Relaxed structures: Ba2LaTaO6

In Ba2LaTaO6, one Ba atom in 8 was replaced by Sr or Cs. All runs used one cell of 40 atoms, in which the atoms and the lattice relaxed.

Sr substituting for Ba in Ba2LaTaO6 (C2/m), 1 in 8, relaxed in r2SCAN:
40
Lattice="-3.5349 6.0805 5.035 -3.5349 -6.0805 5.035 10.4906 0 0.0071" pbc="T T T"
La 10.468 0 0.009
O 2.143 0 1.011
Ba 6.966 0 1.323
O 4.495 -1.423 1.601
O 4.495 1.423 1.601
O -0.669 -1.577 1.674
O -0.669 1.577 1.674
Ta -1.757 -3.018 2.53
Ta 3.452 0 2.534
Ta -1.757 3.018 2.53
O 7.62 -1.638 3.46
O 2.323 -1.371 3.468
O 2.323 1.371 3.468
O 7.62 1.638 3.46
Ba 5.237 -3.037 3.73
Sr 0.036 0 3.656
Ba 5.237 3.037 3.73
O -0.448 -3.042 4.036
O 4.791 0 4.014
O -0.448 3.042 4.036
La 1.714 -3.042 5.032
La -3.492 0 5.046
La 1.714 3.042 5.032
O -1.261 0 5.921
O 3.887 -3.085 6.054
O 3.887 3.085 6.054
Ba -1.801 -3.067 6.336
Ba 3.455 0 6.349
Ba -1.801 3.067 6.336
O -4.231 -1.657 6.609
O -4.231 1.657 6.609
O 1.069 -1.416 6.652
O 1.069 1.416 6.652
Ta -0.048 0 7.516
O -1.155 -1.4 8.433
O -1.155 1.4 8.433
O 4.127 -1.645 8.506
O 4.127 1.645 8.506
Ba -3.578 0 8.78
O 1.24 0 9.067

Sr substituting for Ba in Ba2LaTaO6 (C2/m), 1 in 8, relaxed in PBEsol:
40
Lattice="-3.505 6.0338 5.0096 -3.505 -6.0338 5.0096 10.4014 0 0.0067" pbc="T T T"
La 10.377 0 0.01
O 2.14 0 0.979
Ba 6.9 0 1.325
O 4.482 -1.421 1.608
O 4.482 1.421 1.608
O -0.637 -1.561 1.679
O -0.637 1.561 1.679
Ta -1.742 -2.997 2.517
Ta 3.424 0 2.523
Ta -1.742 2.997 2.517
O 7.531 -1.617 3.425
O 2.278 -1.368 3.436
O 2.278 1.368 3.436
O 7.531 1.617 3.425
Sr 0.04 0 3.631
Ba 5.196 -3.015 3.703
Ba 5.196 3.015 3.703
O -0.46 -3.03 4.043
O 4.739 0 4.022
O -0.46 3.03 4.043
La 1.699 -3.019 5.007
La -3.46 0 5.02
La 1.699 3.019 5.007
O -1.236 0 5.865
O 3.868 -3.062 5.995
O 3.868 3.062 5.995
Ba -1.79 -3.048 6.314
Ba 3.424 0 6.328
Ba -1.79 3.048 6.314
O -4.172 -1.635 6.587
O 1.084 -1.413 6.632
O 1.084 1.413 6.632
O -4.172 1.635 6.587
Ta -0.048 0 7.478
O 4.064 -1.624 8.448
O -1.169 -1.397 8.377
O -1.169 1.397 8.377
O 4.064 1.624 8.448
Ba -3.545 0 8.724
O 1.214 0 9.047

Sr substituting for Ba in Ba2LaTaO6 (C2/m), 1 in 8, relaxed in r2SCAN+rVV10:
40
Lattice="-3.5263 6.0546 5.0241 -3.5263 -6.0546 5.0241 10.453 0 -0.0014" pbc="T T T"
La 10.428 0 -0.001
O 2.136 0 1
Ba 6.937 0 1.313
O 4.481 -1.42 1.595
O 4.481 1.42 1.595
O -0.662 -1.568 1.673
O -0.662 1.568 1.673
Ta -1.752 -3.004 2.525
Ta 3.437 0 2.525
Ta -1.752 3.004 2.525
O 7.584 -1.628 3.44
O 7.584 1.628 3.44
O 2.307 -1.367 3.454
O 2.307 1.367 3.454
Sr 0.031 0 3.648
Ba 5.214 -3.023 3.718
Ba 5.214 3.023 3.718
O -0.452 -3.026 4.032
O 4.771 0 4.005
O -0.452 3.026 4.032
La 1.705 -3.03 5.017
La -3.482 0 5.037
La 1.705 3.03 5.017
O -1.255 0 5.896
O 3.871 -3.073 6.027
O 3.871 3.073 6.027
Ba -1.799 -3.055 6.318
Ba 3.441 0 6.328
Ba -1.799 3.055 6.318
O -4.217 -1.648 6.597
O 1.066 -1.413 6.637
O 1.066 1.413 6.637
O -4.217 1.648 6.597
Ta -0.053 0 7.494
O -1.164 -1.396 8.406
O -1.164 1.396 8.406
O 4.102 -1.636 8.477
O 4.102 1.636 8.477
Ba -3.574 0 8.76
O 1.223 0 9.048

Cs substituting for Ba in Ba2LaTaO6 (C2/m), 1 in 8, spin-polarized, relaxed in r2SCAN:
40
Lattice="-3.5712 6.1201 5.0401 -3.5712 -6.1201 5.0401 10.5945 0 0.0043" pbc="T T T"
La 0.006 0 0.049
O 2.182 0 1.054
Ba 7.005 0 1.261
O 4.657 -1.376 1.501
O 4.657 1.376 1.501
Ta 3.56 0 2.49
O 2.641 -1.495 3.415
O 2.641 1.495 3.415
O 7.741 -1.718 3.456
O 7.741 1.718 3.456
Ba 5.251 -3.054 3.783
Cs -0.037 0 3.776
Ba 5.251 3.054 3.783
O -0.457 -3.197 3.97
O 4.927 0 3.97
O -0.457 3.197 3.97
La 1.694 -2.998 5.038
La -3.529 0 4.993
La 1.694 2.998 5.038
O 3.827 -2.938 6.098
O 3.827 2.938 6.098
O -1.557 0 6.332
Ba 3.541 0 6.344
O -4.344 -4.302 6.45
Ba -1.83 -3.027 6.355
Ba -1.83 3.027 6.355
O -4.344 4.302 6.45
O -4.348 -1.57 6.577
O -4.348 1.57 6.577
O 0.931 -1.428 6.672
O 0.931 1.428 6.672
Ta 5.212 -3.009 7.552
Ta -0.055 0 7.629
Ta 5.212 3.009 7.552
O 4.155 -1.58 8.492
O 4.155 1.58 8.492
O -1.075 -1.415 8.646
O -1.075 1.415 8.646
Ba -3.563 0 8.768
O 1.306 0 9.092

Cs substituting for Ba in Ba2LaTaO6 (C2/m), 1 in 8, spin-polarized, relaxed in PBEsol:
40
Lattice="-3.5397 6.0685 5.016 -3.5397 -6.0685 5.016 10.4954 0 0.0004" pbc="T T T"
La 0.009 0 0.047
O 2.181 0 1.014
Ba 6.944 0 1.267
O 4.654 -1.372 1.516
O 4.654 1.372 1.516
Ta 3.528 0 2.475
O 7.634 -1.689 3.409
O 2.59 -1.498 3.374
O 2.59 1.498 3.374
O 7.634 1.689 3.409
Ba 5.203 -3.025 3.751
Cs -0.038 0 3.752
Ba 5.203 3.025 3.751
O -0.479 -3.168 3.991
O 4.852 0 3.994
O -0.479 3.168 3.991
La 1.675 -2.973 5.012
La -3.504 0 4.971
La 1.675 2.973 5.012
O 3.811 -2.897 6.028
O 3.811 2.897 6.028
Ba -1.822 -2.993 6.338
O -1.524 0 6.258
Ba 3.489 0 6.322
Ba -1.822 2.993 6.338
O -4.278 -4.274 6.433
O -4.278 4.274 6.433
O -4.266 -1.552 6.573
O -4.266 1.552 6.573
O 0.953 -1.423 6.654
O 0.953 1.423 6.654
Ta 5.16 -2.983 7.512
Ta 5.16 2.983 7.512
Ta -0.057 0 7.591
O 4.079 -1.561 8.428
O 4.079 1.561 8.428
O -1.104 -1.411 8.577
O -1.104 1.411 8.577
Ba -3.528 0 8.716
O 1.271 0 9.08

Cs substituting for Ba in Ba2LaTaO6 (C2/m), 1 in 8, spin-polarized, relaxed in r2SCAN+rVV10:
40
Lattice="-3.5595 6.0938 5.0275 -3.5595 -6.0938 5.0275 10.5524 0 -0.0009" pbc="T T T"
La 0.009 0 0.051
O 2.178 0 1.041
Ba 6.984 0 1.26
O 4.646 -1.374 1.5
O 4.646 1.374 1.5
Ta 3.547 0 2.479
O 7.702 -1.706 3.438
O 2.623 -1.491 3.4
O 2.623 1.491 3.4
O 7.702 1.706 3.438
Ba 5.229 -3.04 3.768
Cs -0.038 0 3.766
Ba 5.229 3.04 3.768
O -0.464 -3.186 3.97
O 4.901 0 3.966
O -0.464 3.186 3.97
La 1.682 -2.983 5.021
La -3.516 0 4.98
La 1.682 2.983 5.021
O 3.812 -2.926 6.07
O 3.812 2.926 6.07
Ba -1.826 -3.013 6.339
O -1.548 0 6.306
Ba 3.514 0 6.319
Ba -1.826 3.013 6.339
O -4.325 -4.288 6.438
O -4.325 4.288 6.438
O -4.325 -1.563 6.566
O -4.325 1.563 6.566
O 0.935 -1.423 6.656
O 0.935 1.423 6.656
Ta 5.187 -2.995 7.528
Ta 5.187 2.995 7.528
Ta -0.056 0 7.61
O 4.123 -1.572 8.46
O 4.123 1.572 8.46
O -1.081 -1.412 8.614
O -1.081 1.412 8.614
Ba -3.552 0 8.746
O 1.293 0 9.075
